Relaxed structures: ScIn2AlN4

One point defect at a time was put into ScIn2AlN4: N vacancy (next to 1 Al, 4 In and 1 Sc); In-on-Al antisite; N interstitial. The perfect cell has 32 atoms. Its lattice was held, and the atoms relaxed.

A neutral N vacancy (next to 1 Al, 4 In and 1 Sc) in ScIn2AlN4 (Cmmm), 32-atom cell, relaxed in PBEsol (GPAW):
{"group": "Fmm2", "cell": {"a": 6.355, "b": 12.646, "c": 17.876}, "sites": [["Al", "4a", 0, 0, 0.2618], ["Al", "4a", 0, 0, 0.7494], ["Al", "8c", 0, 0.2485, 0.5009], ["In", "16e", 0.2396, 0.1199, 0.1241], ["In", "16e", 0.2493, 0.1268, 0.8751], ["N", "4a", 0, 0, 0.3721], ["N", "4a", 0, 0, 0.6316], ["N", "4a", 0, 0, 0.8678], ["N", "8c", 0, 0.2461, 0.6194], ["N", "8c", 0, 0.2499, 0.3813], ["N", "16e", 0.2442, 0.1172, 0.2499], ["N", "16e", 0.2495, 0.1309, 0.9994], ["Sc", "4a", 0, 0, 0.5005], ["Sc", "4a", 0, 0, 0.9939], ["Sc", "8c", 0, 0.2491, 0.7465]]}

A neutral In-on-Al antisite in ScIn2AlN4 (Cmmm), 32-atom cell, relaxed in PBEsol (GPAW):
{"group": "Fmmm", "cell": {"a": 6.355, "b": 12.646, "c": 17.876}, "sites": [["Al", "4b", 0, 0, 0.5], ["Al", "8c", 0, 0.25, 0.25], ["In", "4a", 0, 0, 0], ["In", "32p", 0.248, 0.1258, 0.3739], ["N", "8i", 0, 0, 0.1272], ["N", "8i", 0, 0, 0.3833], ["N", "16k", 0.25, 0.13, 0.25], ["N", "16m", 0, 0.2488, 0.1323], ["N", "16o", 0.2377, 0.1255, 0.5], ["Sc", "8h", 0, 0.2492, 0.5], ["Sc", "8i", 0, 0, 0.2496]]}

A neutral N interstitial in ScIn2AlN4 (Cmmm), 32-atom cell, spin-polarized, relaxed in PBEsol (GPAW):
33
Lattice="0 0 6.3553 6.3228 0 3.1776 0 8.9382 -3.1776" pbc="T T T"
N 1.599 8.898 -1.593
Sc 3.19 4.506 0.049
N 3.094 6.792 -0.002
N 1.308 4.124 0.815
In 1.53 2.095 1.508
N 4.788 4.468 1.563
In 4.664 6.743 1.576
In 1.51 6.843 1.593
N 1.611 4.737 1.961
Al 6.18 4.523 2.921
Sc 6.224 0.004 3.129
N 3.106 2.16 3.11
N 6.217 2.172 3.057
N 6.274 6.595 3.144
Al 3.168 8.937 3.145
Sc 6.275 8.931 3.129
Al 3.095 0.008 3.153
N 3.133 6.885 3.176
Sc 3.206 4.426 3.297
N 1.602 0.038 4.685
N 4.633 0.013 4.726
In 4.73 2.241 4.711
In 1.542 2.264 4.733
N 1.446 4.482 4.654
In 1.543 6.695 4.738
N 4.635 8.921 4.714
N 4.789 4.478 4.792
In 4.701 6.709 4.751
N 3.151 2.042 6.29
N 6.315 2.388 6.276
Al 6.278 4.522 6.37
N 6.232 6.637 6.364
In 4.69 2.204 7.861
